Relaxed structures: CoNiGe4

A uniaxial stress strained CoNiGe4 along [0001]. Positive strain is tensile. Indices refer to the conventional cell of the ordered crystal (R-3m). On the cubic axes of the simpler crystal in which Co and Ni aren't told apart, [0001] is of the type <111>. The atoms and the rest of the lattice relaxed, so that the only stress is the imposed one.

CoNiGe4 (R-3m), -1% uniaxial strain along [0001], relaxed in PBEsol (VASP):
{"group": "R-3m", "cell": {"a": 3.985, "c": 19.291}, "sites": [["Co", "3a", 0, 0, 0], ["Ge", "6c", 0, 0, 0.1238], ["Ge", "6c", 0, 0, 0.373], ["Ni", "3b", 0, 0, 0.5]]}

CoNiGe4 (R-3m), -0.5% uniaxial strain along [0001], relaxed in PBEsol (VASP):
{"group": "R-3m", "cell": {"a": 3.979, "c": 19.389}, "sites": [["Co", "3a", 0, 0, 0], ["Ge", "6c", 0, 0, 0.1236], ["Ge", "6c", 0, 0, 0.3732], ["Ni", "3b", 0, 0, 0.5]]}

CoNiGe4 (R-3m), +0.5% uniaxial strain along [0001], relaxed in PBEsol (VASP):
{"group": "R-3m", "cell": {"a": 3.965, "c": 19.583}, "sites": [["Co", "3a", 0, 0, 0], ["Ge", "6c", 0, 0, 0.1231], ["Ge", "6c", 0, 0, 0.3737], ["Ni", "3b", 0, 0, 0.5]]}

CoNiGe4 (R-3m), +1% uniaxial strain along [0001], relaxed in PBEsol (VASP):
{"group": "R-3m", "cell": {"a": 3.959, "c": 19.681}, "sites": [["Co", "3a", 0, 0, 0], ["Ge", "6c", 0, 0, 0.1229], ["Ge", "6c", 0, 0, 0.3739], ["Ni", "3b", 0, 0, 0.5]]}

CoNiGe4 (R-3m), +1% uniaxial strain along [0001], other dimensions held, relaxed in PBEsol (VASP):
{"group": "R-3m", "cell": {"a": 3.972, "c": 19.681}, "sites": [["Co", "3a", 0, 0, 0], ["Ge", "6c", 0, 0, 0.123], ["Ge", "6c", 0, 0, 0.3737], ["Ni", "3b", 0, 0, 0.5]]}
